Relaxed structures: BaPdGa

In BaPdGa, every Pd atom was replaced by Cu, Zn or Pt. Each began in the structure of BaPdGa, and the atoms and the lattice relaxed within its symmetry.

BaPdGa (P4/nmm), relaxed in r2SCAN (our DFT code):
{"group": "P4/nmm", "origin": 2, "cell": {"a": 4.623, "c": 7.953}, "sites": [["Ba", "2c", 0.25, 0.25, 0.6959], ["Ga", "2c", 0.25, 0.25, 0.1416], ["Pd", "2a", 0.25, 0.75, 0]]}

BaPdGa (P4/nmm), relaxed in vdW-DF-C09 (SIESTA):
{"group": "P4/nmm", "origin": 2, "cell": {"a": 4.599, "c": 7.541}, "sites": [["Ba", "2c", 0.25, 0.25, 0.6864], ["Ga", "2c", 0.25, 0.25, 0.1557], ["Pd", "2a", 0.25, 0.75, 0]]}

BaCuGa (P4/nmm), relaxed in r2SCAN (our DFT code) (doubtful: it relaxed to a cell whose proportions differ from the given one's by over 8%):
{"group": "P4/nmm", "origin": 2, "cell": {"a": 4.328, "c": 9.458}, "sites": [["Ba", "2c", 0.25, 0.25, 0.7124], ["Cu", "2a", 0.25, 0.75, 0], ["Ga", "2c", 0.25, 0.25, 0.1207]]}

BaCuGa (P4/nmm), relaxed in vdW-DF-C09 (SIESTA):
{"group": "P4/nmm", "origin": 2, "cell": {"a": 4.414, "c": 7.694}, "sites": [["Ba", "2c", 0.25, 0.25, 0.6789], ["Cu", "2a", 0.25, 0.75, 0], ["Ga", "2c", 0.25, 0.25, 0.1575]]}

BaZnGa (P4/nmm), relaxed in r2SCAN (our DFT code):
{"group": "P4/nmm", "origin": 2, "cell": {"a": 4.573, "c": 7.881}, "sites": [["Ba", "2c", 0.25, 0.25, 0.6834], ["Ga", "2c", 0.25, 0.25, 0.174], ["Zn", "2a", 0.25, 0.75, 0]]}

BaZnGa (P4/nmm), relaxed in vdW-DF-C09 (SIESTA):
{"group": "P4/nmm", "origin": 2, "cell": {"a": 4.494, "c": 7.657}, "sites": [["Ba", "2c", 0.25, 0.25, 0.6729], ["Ga", "2c", 0.25, 0.25, 0.1832], ["Zn", "2a", 0.25, 0.75, 0]]}

BaPtGa (P4/nmm), unstable to distortion according to a learned potential, relaxed in r2SCAN (our DFT code):
{"group": "P4/nmm", "origin": 2, "cell": {"a": 4.631, "c": 7.838}, "sites": [["Ba", "2c", 0.25, 0.25, 0.6959], ["Ga", "2c", 0.25, 0.25, 0.1454], ["Pt", "2a", 0.25, 0.75, 0]]}

BaPtGa (P4/nmm), unstable to distortion according to a learned potential, relaxed in vdW-DF-C09 (SIESTA):
{"group": "P4/nmm", "origin": 2, "cell": {"a": 4.608, "c": 7.477}, "sites": [["Ba", "2c", 0.25, 0.25, 0.6868], ["Ga", "2c", 0.25, 0.25, 0.1611], ["Pt", "2a", 0.25, 0.75, 0]]}

BaCuGa (P4/nmm), held on the lattice of BaPdGa, relaxed in PBEsol (our DFT code) (doubtful):
{"group": "P4/nmm", "origin": 2, "cell": {"a": 4.573, "c": 7.702}, "sites": [["Ba", "2c", 0.25, 0.25, 0.6904], ["Cu", "2a", 0.25, 0.75, 0], ["Ga", "2c", 0.25, 0.25, 0.1435]]}

BaCuGa (P4/nmm), held on the lattice of BaPdGa, relaxed in r2SCAN (our DFT code):
{"group": "P4/nmm", "origin": 2, "cell": {"a": 4.623, "c": 7.953}, "sites": [["Ba", "2c", 0.25, 0.25, 0.6961], ["Cu", "2a", 0.25, 0.75, 0], ["Ga", "2c", 0.25, 0.25, 0.1386]]}

BaCuGa (P4/nmm), held on the lattice of BaPdGa, relaxed in vdW-DF-C09 (SIESTA):
{"group": "P4/nmm", "origin": 2, "cell": {"a": 4.599, "c": 7.539}, "sites": [["Ba", "2c", 0.25, 0.25, 0.6841], ["Cu", "2a", 0.25, 0.75, 0], ["Ga", "2c", 0.25, 0.25, 0.1526]]}
